Relaxed structures: MgCdHgTe3

In MgCdHgTe3, one Mg atom in 4 was replaced by Li, Na or Ga. All runs used one cell of 24 atoms, in which the atoms and the lattice relaxed.

MgCdHgTe3 (P3m1), relaxed in r2SCAN (VASP):
{"group": "P3m1", "cell": {"a": 4.628, "c": 11.274}, "sites": [["Cd", "1a", 0, 0, 0.0018], ["Hg", "1c", "2/3", "1/3", 0.6643], ["Mg", "1b", "1/3", "2/3", 0.3357], ["Te", "1a", 0, 0, 0.7501], ["Te", "1b", "1/3", "2/3", 0.0871], ["Te", "1c", "2/3", "1/3", 0.411]]}

Li substituting for Mg in MgCdHgTe3 (P3m1), 1 in 4, relaxed in r2SCAN (VASP):
{"group": "P3m1", "cell": {"a": 9.191, "c": 11.29}, "sites": [["Cd", "1b", "1/3", "2/3", 0.9927], ["Cd", "3d", 0.3262, 0.1631, 0.9981], ["Hg", "1c", "2/3", "1/3", 0.3367], ["Hg", "3d", 0.1689, 0.3378, 0.3462], ["Li", "1a", 0, 0, 0.6586], ["Mg", "3d", 0.0039, 0.5019, 0.6611], ["Te", "1a", 0, 0, 0.9045], ["Te", "1b", "1/3", "2/3", 0.2451], ["Te", "1c", "2/3", "1/3", 0.5876], ["Te", "3d", 0.1644, 0.3288, 0.5916], ["Te", "3d", 0.331, 0.1655, 0.2496], ["Te", "3d", 0.5013, 0.0027, 0.9116]]}

Li substituting for Mg in MgCdHgTe3 (P3m1), 1 in 4, relaxed in PBEsol (VASP):
{"group": "P3m1", "cell": {"a": 9.138, "c": 11.142}, "sites": [["Cd", "1b", "1/3", "2/3", 0.9937], ["Cd", "3d", 0.327, 0.1635, 0.9976], ["Hg", "1c", "2/3", "1/3", 0.3355], ["Hg", "3d", 0.1683, 0.3366, 0.3439], ["Li", "1a", 0, 0, 0.6609], ["Mg", "3d", 0.0054, 0.5027, 0.6598], ["Te", "1a", 0, 0, 0.9061], ["Te", "1b", "1/3", "2/3", 0.247], ["Te", "1c", "2/3", "1/3", 0.5877], ["Te", "3d", 0.1626, 0.3252, 0.5918], ["Te", "3d", 0.3312, 0.1656, 0.2501], ["Te", "3d", 0.5011, 0.0023, 0.9132]]}

Na substituting for Mg in MgCdHgTe3 (P3m1), 1 in 4, relaxed in r2SCAN (VASP):
{"group": "P3m1", "cell": {"a": 9.258, "c": 11.398}, "sites": [["Cd", "1b", "1/3", "2/3", 0.988], ["Cd", "3d", 0.3339, 0.167, 0.0022], ["Hg", "1c", "2/3", "1/3", 0.343], ["Hg", "3d", 0.1697, 0.3394, 0.3385], ["Mg", "3d", 0.003, 0.5015, 0.6612], ["Na", "1a", 0, 0, 0.6698], ["Te", "1a", 0, 0, 0.9298], ["Te", "1b", "1/3", "2/3", 0.2383], ["Te", "1c", "2/3", "1/3", 0.5912], ["Te", "3d", 0.1728, 0.3457, 0.5824], ["Te", "3d", 0.3354, 0.1677, 0.2521], ["Te", "3d", 0.5016, 0.0032, 0.9103]]}

Na substituting for Mg in MgCdHgTe3 (P3m1), 1 in 4, relaxed in PBEsol (VASP):
{"group": "P3m1", "cell": {"a": 9.179, "c": 11.327}, "sites": [["Cd", "1b", "1/3", "2/3", 0.9894], ["Cd", "3d", 0.3354, 0.1677, 0.0032], ["Hg", "1c", "2/3", "1/3", 0.344], ["Hg", "3d", 0.1693, 0.3386, 0.3358], ["Mg", "3d", 0.0044, 0.5022, 0.6611], ["Na", "1a", 0, 0, 0.6741], ["Te", "1a", 0, 0, 0.934], ["Te", "1b", "1/3", "2/3", 0.2383], ["Te", "1c", "2/3", "1/3", 0.5911], ["Te", "3d", 0.1718, 0.3435, 0.5798], ["Te", "3d", 0.3363, 0.1682, 0.2519], ["Te", "3d", 0.5015, 0.0029, 0.9113]]}

Ga substituting for Mg in MgCdHgTe3 (P3m1), 1 in 4, spin-polarized, relaxed in r2SCAN (VASP):
{"group": "P3m1", "cell": {"a": 9.287, "c": 11.227}, "sites": [["Cd", "1b", "1/3", "2/3", 0.0017], ["Cd", "3d", 0.3342, 0.1671, 0.9975], ["Ga", "1a", 0, 0, 0.663], ["Hg", "1c", "2/3", "1/3", 0.3321], ["Hg", "3d", 0.1659, 0.3317, 0.3328], ["Mg", "3d", 0.5009, 0.0018, 0.6653], ["Te", "1a", 0, 0, 0.9096], ["Te", "1b", "1/3", "2/3", 0.2541], ["Te", "1c", "2/3", "1/3", 0.5887], ["Te", "3d", 0.0011, 0.5005, 0.9142], ["Te", "3d", 0.166, 0.332, 0.5902], ["Te", "3d", 0.333, 0.1665, 0.2503]]}

Ga substituting for Mg in MgCdHgTe3 (P3m1), 1 in 4, spin-polarized, relaxed in PBEsol (VASP):
{"group": "P3m1", "cell": {"a": 9.216, "c": 11.139}, "sites": [["Cd", "1b", "1/3", "2/3", 0.003], ["Cd", "3d", 0.3343, 0.1671, 0.9976], ["Ga", "1a", 0, 0, 0.664], ["Hg", "1c", "2/3", "1/3", 0.3314], ["Hg", "3d", 0.1656, 0.3312, 0.3322], ["Mg", "3d", 0.5007, 0.0014, 0.6654], ["Te", "1a", 0, 0, 0.9106], ["Te", "1b", "1/3", "2/3", 0.2551], ["Te", "1c", "2/3", "1/3", 0.5873], ["Te", "3d", 0.0015, 0.5007, 0.9155], ["Te", "3d", 0.1648, 0.3296, 0.5889], ["Te", "3d", 0.3331, 0.1666, 0.2499]]}
